Orthorhombic SrInGe from first principles

This crystal was modelled from SrInSn (Pnma; itself made from SrPtIn by substitution) by replacing Sn by Ge.

How was it computed?
The geometry is from PBEsol (GPAW, 550 eV cutoff) under symmetry constraints. Values from the machine-learned potential MACE-MPA-0 follow a separate relaxation.

Computing times, on virtual CPUs of a shared server
Method | k-points | One run
PBEsol (GPAW) | 5×7×4 | 3.2 min on 6 CPUs
MACE-MPA-0 | n/a | under 1 s on 1 CPU
One run is the wall time to compute the 12-atom cell from scratch, at fixed geometry with those k-points, plus any analysis of its bands, orbitals and charges, which differs between methods.

The density of states is a broadened average over interpolated bands, and can be 20% or more from the value at the Fermi level itself.

Where are the atoms?
data_SrInGe
_symmetry_space_group_name_H-M 'Pnma'
_symmetry_Int_Tables_number 62
_cell_length_a 7.5
_cell_length_b 4.486
_cell_length_c 9.334
_cell_angle_alpha 90
_cell_angle_beta 90
_cell_angle_gamma 90
loop_
_atom_site_label
_atom_site_fract_x
_atom_site_fract_y
_atom_site_fract_z
Sr1 0.0158 0.25 0.6834
In1 0.152 0.25 0.0717
Ge1 0.2747 0.25 0.3995

What is known of its stability?
At 0 K, MACE-MPA-0 finds a vibration that is very soft or unstable.

What does the calculation predict?
Property | PBEsol | MACE-MPA-0
Formation energy (eV/atom) | −0.505 | −0.455
Volume per atom (Å³) | 26.17 | 27.82
Bulk modulus (GPa) | n/a | 36
Density of states within 0.4 eV of E_F (states/eV per atom) | 0.34 | n/a

It has no band gap in PBEsol.